Relaxed structures: CaF2

A uniaxial stress strained CaF2 along [010]. Positive strain is tensile. The atoms and the rest of the lattice relaxed, so that the only stress is the imposed one.

CaF2 (Pnma), -1% uniaxial strain along [010], relaxed in r2SCAN (VASP):
{"group": "Pnma", "cell": {"a": 5.951, "b": 3.528, "c": 7.015}, "sites": [["Ca", "4c", 0.2486, 0.25, 0.8861], ["F", "4c", 0.0229, 0.75, 0.6654], ["F", "4c", 0.1428, 0.75, 0.0729]]}

CaF2 (Pnma), -1% uniaxial strain along [010], relaxed in PBEsol (GPAW):
{"group": "Pnma", "cell": {"a": 5.922, "b": 3.528, "c": 6.978}, "sites": [["Ca", "4c", 0.2499, 0.25, 0.8892], ["F", "4c", 0.0201, 0.75, 0.6635], ["F", "4c", 0.1422, 0.75, 0.0747]]}

CaF2 (Pnma), -2% uniaxial strain along [010], relaxed in r2SCAN (VASP):
{"group": "Pnma", "cell": {"a": 5.965, "b": 3.493, "c": 7.035}, "sites": [["Ca", "4c", 0.248, 0.25, 0.8843], ["F", "4c", 0.0239, 0.75, 0.6657], ["F", "4c", 0.1428, 0.75, 0.0725]]}

CaF2 (Pnma), -2% uniaxial strain along [010], relaxed in PBEsol (GPAW):
{"group": "Pnma", "cell": {"a": 5.936, "b": 3.493, "c": 6.997}, "sites": [["Ca", "4c", 0.2494, 0.25, 0.8873], ["F", "4c", 0.0212, 0.75, 0.6638], ["F", "4c", 0.1423, 0.75, 0.074]]}

CaF2 (Pnma), -3% uniaxial strain along [010], relaxed in r2SCAN (VASP):
{"group": "Pnma", "cell": {"a": 5.979, "b": 3.457, "c": 7.056}, "sites": [["Ca", "4c", 0.2473, 0.25, 0.8824], ["F", "4c", 0.0246, 0.75, 0.666], ["F", "4c", 0.1429, 0.75, 0.072]]}

CaF2 (Pnma), -3% uniaxial strain along [010], relaxed in PBEsol (GPAW):
{"group": "Pnma", "cell": {"a": 5.951, "b": 3.457, "c": 7.016}, "sites": [["Ca", "4c", 0.2486, 0.25, 0.8852], ["F", "4c", 0.0223, 0.75, 0.6643], ["F", "4c", 0.1425, 0.75, 0.0734]]}

CaF2 (Pnma), -3% uniaxial strain along [010], other dimensions held, relaxed in r2SCAN (VASP):
{"group": "Pnma", "cell": {"a": 5.937, "b": 3.457, "c": 6.996}, "sites": [["Ca", "4c", 0.2474, 0.25, 0.8823], ["F", "4c", 0.0257, 0.75, 0.6669], ["F", "4c", 0.143, 0.75, 0.0715]]}

CaF2 (Pnma), -3% uniaxial strain along [010], other dimensions held, relaxed in PBEsol (GPAW):
{"group": "Pnma", "cell": {"a": 5.908, "b": 3.457, "c": 6.959}, "sites": [["Ca", "4c", 0.2486, 0.25, 0.8848], ["F", "4c", 0.0236, 0.75, 0.6654], ["F", "4c", 0.1427, 0.75, 0.0727]]}
